Relaxed structures: K2AsHF6

One point defect at a time was put into K2AsHF6: F vacancy (site 4 of 6); F vacancy (site 5 of 6); O interstitial. The perfect cell has 30 atoms. Its lattice was held, and the atoms relaxed.

K2AsHF6 (P1), relaxed in HSE06:
30
Lattice="-0.2941 4.4184 -5.8386 7.2736 -2.2785 -5.423 -6.9463 -6.6405 0.1167" pbc="T T T"
H 4.404 -0.03 -10.86
F 5.257 0.328 -10.295
As 2.403 -2.139 -9.568
F -0.712 -2.423 -9.525
F -2.819 -3.459 -8.563
F 2.019 -3.477 -8.464
F 2.601 -1.021 -7.947
K 0.117 0.356 -7.817
K 4.955 0.337 -7.717
F 1.002 1.874 -5.924
K -2.414 -2.47 -5.801
F -1.107 -4.786 -5.708
K 2.424 -2.489 -5.701
F 3.731 -4.804 -5.608
F -4.852 -1.136 -5.586
F -0.014 -1.155 -5.487
F 4.824 -1.174 -5.387
H -4.978 -4.411 -5.22
H -0.14 -4.43 -5.121
F -4.125 -4.053 -4.655
F 0.713 -4.072 -4.556
F -3.147 -0.164 -4.003
As -0.033 0.121 -4.045
F 1.691 -0.182 -3.903
As -2.141 -6.538 -3.829
F -0.417 -1.218 -2.941
F 0.165 1.238 -2.425
F -1.943 -5.421 -2.208
K -4.426 -4.044 -2.078
K -0.011 -0.229 -0.179

K2AsHF6 (P1), relaxed in PBEsol:
30
Lattice="-0.2917 4.173 -5.6663 7.3314 -2.1974 -5.3005 -7.0487 -6.3762 0.0409" pbc="T T T"
H 4.443 -0.189 -10.564
F 5.373 0.137 -10.139
As 2.398 -2.081 -9.385
F -0.753 -2.436 -9.31
F -2.861 -3.438 -8.314
F 2.029 -3.436 -8.205
F 2.611 -0.869 -7.812
K 0.089 0.352 -7.688
K 4.979 0.354 -7.579
K -2.465 -2.345 -5.716
K 2.426 -2.343 -5.608
F 0.907 1.676 -5.593
F -4.92 -1.181 -5.549
F -1.251 -4.698 -5.444
F -0.029 -1.179 -5.441
F 3.64 -4.696 -5.336
F 4.862 -1.177 -5.333
H -5.047 -4.366 -5.114
H -0.156 -4.364 -5.006
F -4.116 -4.04 -4.689
F 0.774 -4.038 -4.581
As -0.042 0.118 -3.976
F -3.194 -0.237 -3.901
As -2.201 -6.256 -3.827
F 1.697 -0.235 -3.792
F -0.412 -1.236 -2.796
F 0.17 1.331 -2.403
F -1.988 -5.043 -2.254
K -4.51 -3.823 -2.13
K -0.015 -0.144 -0.199

K2AsHF6 (P1), relaxed in r2SCAN:
30
Lattice="-0.2655 4.2583 -5.6868 7.3279 -2.1331 -5.2728 -7.0575 -6.4361 0.1259" pbc="T T T"
H 4.469 -0.035 -10.563
F 5.373 0.308 -10.123
As 2.397 -2.001 -9.32
F -0.752 -2.298 -9.229
F -2.833 -3.37 -8.277
F 2.051 -3.356 -8.181
F 2.585 -0.832 -7.722
K 0.07 0.389 -7.652
K 4.953 0.404 -7.556
F 0.949 1.758 -5.652
K -2.418 -2.322 -5.62
K 2.466 -2.307 -5.524
F -4.859 -1.163 -5.482
F -1.225 -4.663 -5.43
F 0.025 -1.148 -5.386
F 3.659 -4.648 -5.334
F 4.908 -1.134 -5.29
H -5.033 -4.323 -5.068
H -0.149 -4.309 -4.972
F -4.128 -3.981 -4.628
F 0.755 -3.966 -4.532
As -0.047 0.147 -3.951
F -3.197 -0.15 -3.861
F 1.687 -0.135 -3.764
As -2.221 -6.275 -3.729
F -0.394 -1.208 -2.812
F 0.14 1.316 -2.353
F -2.033 -5.105 -2.131
K -4.548 -3.884 -2.061
K 0.021 -0.159 -0.155

A neutral F vacancy (site 4 of 6) in K2AsHF6 (P1), 30-atom cell, spin-polarized, relaxed in HSE06:
29
Lattice="-0.2941 4.4184 -5.8386 7.2736 -2.2785 -5.423 -6.9463 -6.6405 0.1167" pbc="T T T"
F 5.203 0.247 -10.631
As 2.365 -2.144 -9.578
F -0.563 -2.77 -9.403
F 2.191 -3.467 -8.411
F -2.569 -3.733 -8.242
F 2.483 -0.902 -8.003
K 4.875 0.398 -7.959
K 0.148 0.523 -7.756
K -2.304 -2.452 -5.95
F 1.064 1.944 -5.787
K 2.558 -2.293 -5.726
F 3.438 -4.771 -5.572
F -4.756 -1.155 -5.553
F 4.959 -1.058 -5.569
F 0.114 -1.112 -5.449
H 4.56 -4.473 -5.17
H -4.797 -4.444 -5.222
F -3.848 -4.198 -4.776
F -0.279 -4.057 -4.745
H -0.823 -4.86 -4.614
F -3.161 0.054 -4.03
As 0.016 0.185 -4.024
As -1.934 -6.566 -3.825
F 1.736 -0.071 -3.846
F -0.335 -1.154 -2.896
F 0.183 1.354 -2.446
F -1.733 -5.352 -2.201
K -4.273 -4.127 -2.163
K 0.007 -0.181 -0.206

A neutral F vacancy (site 4 of 6) in K2AsHF6 (P1), 30-atom cell, spin-polarized, relaxed in PBEsol:
29
Lattice="-0.2917 4.173 -5.6663 7.3314 -2.1974 -5.3005 -7.0487 -6.3762 0.0409" pbc="T T T"
H 4.328 -0.212 -10.701
F 5.313 0.061 -10.411
As 2.363 -2.126 -9.373
F -0.601 -2.716 -9.18
F 2.17 -3.463 -8.155
F -2.664 -3.582 -8.083
F 2.509 -0.825 -7.839
K 4.928 0.318 -7.758
K 0.108 0.479 -7.661
K -2.316 -2.337 -5.77
K 2.518 -2.205 -5.592
F -4.843 -1.228 -5.499
F 1.028 1.758 -5.532
F 0.099 -1.077 -5.431
F 4.96 -1.078 -5.445
F 3.435 -4.652 -5.33
H -4.861 -4.388 -5.141
F -3.874 -4.162 -4.779
F -0.196 -3.924 -4.748
H -0.809 -4.729 -4.61
As 0.016 0.207 -3.968
F -3.202 -0.09 -3.917
As -2.011 -6.254 -3.804
F 1.741 -0.143 -3.716
F -0.388 -1.158 -2.808
F 0.184 1.42 -2.389
F -1.845 -5.015 -2.205
K -4.39 -3.932 -2.181
K -0.007 -0.127 -0.212

A neutral F vacancy (site 4 of 6) in K2AsHF6 (P1), 30-atom cell, spin-polarized, relaxed in r2SCAN:
29
Lattice="-0.2655 4.2583 -5.6868 7.3279 -2.1331 -5.2728 -7.0575 -6.4361 0.1259" pbc="T T T"
H 4.364 -0.08 -10.73
As 2.363 -2.029 -9.299
F -0.634 -2.647 -9.047
F -2.748 -3.554 -8.102
F 2.194 -3.37 -8.123
K 4.904 0.403 -7.77
F 2.5 -0.781 -7.735
K 0.106 0.55 -7.588
K -2.296 -2.318 -5.754
K 2.569 -2.145 -5.462
F 1.059 1.854 -5.548
F -4.785 -1.19 -5.43
F 5.017 -1.043 -5.436
F 3.433 -4.599 -5.308
F 0.124 -1.055 -5.347
F -1.986 2.315 -5.193
H -4.842 -4.347 -5.089
F -3.861 -4.121 -4.746
F -0.185 -3.896 -4.667
H -0.772 -4.694 -4.553
F -3.209 0.007 -3.88
As -0.003 0.237 -3.919
As -2.018 -6.254 -3.755
F 1.721 -0.033 -3.689
F -0.356 -1.121 -2.782
F 0.159 1.427 -2.333
F -1.859 -5.043 -2.129
K -4.402 -3.978 -2.13
K 0.036 -0.137 -0.169

A neutral F vacancy (site 5 of 6) in K2AsHF6 (P1), 30-atom cell, spin-polarized, relaxed in HSE06:
29
Lattice="-0.2941 4.4184 -5.8386 7.2736 -2.2785 -5.423 -6.9463 -6.6405 0.1167" pbc="T T T"
H 4.437 0.026 -10.926
F 5.254 0.314 -10.231
F -0.741 -2.418 -9.485
As 2.655 -2.134 -9.531
F -2.856 -3.465 -8.561
F 2.179 -3.469 -8.441
F 2.6 -0.97 -7.895
K 0.136 0.261 -7.838
K 4.936 0.39 -7.682
F 0.985 1.853 -5.966
K -0.284 4.212 -5.96
K -2.45 -2.557 -5.87
F 3.854 -4.673 -5.779
F -1.101 -4.793 -5.672
K 2.42 -2.451 -5.693
F -4.786 -1.114 -5.588
F -0.113 -1.168 -5.479
F 4.837 -1.175 -5.381
H -5.019 -4.441 -5.243
H -0.1 -4.438 -5.109
F -4.173 -4.079 -4.654
F 0.761 -4.088 -4.58
As -0.103 0.121 -4.046
F 1.605 -0.248 -3.888
As -2.163 -6.54 -3.825
F -0.577 -1.192 -2.952
F 0.128 1.221 -2.432
F -1.991 -5.424 -2.207
K -4.447 -4.021 -2.063

A neutral F vacancy (site 5 of 6) in K2AsHF6 (P1), 30-atom cell, spin-polarized, relaxed in PBEsol:
29
Lattice="-0.2917 4.173 -5.6663 7.3314 -2.1974 -5.3005 -7.0487 -6.3762 0.0409" pbc="T T T"
H 4.459 -0.129 -10.62
F 5.374 0.131 -10.063
As 2.633 -2.072 -9.363
F -0.784 -2.443 -9.272
F -2.904 -3.447 -8.309
F 2.206 -3.422 -8.196
F 2.596 -0.822 -7.771
K 0.101 0.289 -7.719
K 4.958 0.399 -7.544
K -2.483 -2.414 -5.775
K 2.414 -2.31 -5.602
F 0.886 1.644 -5.604
F 3.735 -4.579 -5.499
F -4.87 -1.171 -5.543
F -1.262 -4.71 -5.403
F -0.099 -1.188 -5.436
F 4.867 -1.179 -5.33
H 1.972 1.981 -5.161
H -0.132 -4.378 -5.004
F -4.147 -4.061 -4.69
F 0.803 -4.05 -4.625
As -0.097 0.118 -3.977
As -2.222 -6.26 -3.823
F 1.63 -0.276 -3.773
F -0.532 -1.225 -2.807
F 0.133 1.316 -2.401
F -2.022 -5.049 -2.25
K -4.534 -3.828 -2.113
K 0.001 -0.131 -0.152

A neutral F vacancy (site 5 of 6) in K2AsHF6 (P1), 30-atom cell, spin-polarized, relaxed in r2SCAN:
29
Lattice="-0.2655 4.2583 -5.6868 7.3279 -2.1331 -5.2728 -7.0575 -6.4361 0.1259" pbc="T T T"
H 4.507 0.057 -10.661
F 5.34 0.343 -9.989
As 2.7 -2.002 -9.294
F -0.79 -2.283 -9.169
F -2.886 -3.361 -8.26
F 2.142 -3.316 -8.194
F 2.602 -0.802 -7.68
K 0.089 0.283 -7.696
K 4.938 0.497 -7.477
K -0.248 4.103 -5.784
K -2.467 -2.377 -5.666
F 0.883 1.7 -5.667
F 3.861 -4.489 -5.636
K 2.474 -2.274 -5.506
F -4.866 -1.134 -5.493
F -0.032 -1.202 -5.364
F -1.221 -4.624 -5.331
F 4.916 -1.11 -5.273
H 1.947 2.07 -5.215
H -0.073 -4.344 -4.959
F -4.206 -3.997 -4.654
F 0.879 -4.075 -4.601
As -0.119 0.116 -3.942
F 1.616 -0.155 -3.755
As -2.251 -6.258 -3.706
F -0.467 -1.233 -2.798
F 0.071 1.287 -2.361
F -2.087 -5.099 -2.11
K -4.61 -3.872 -2.058
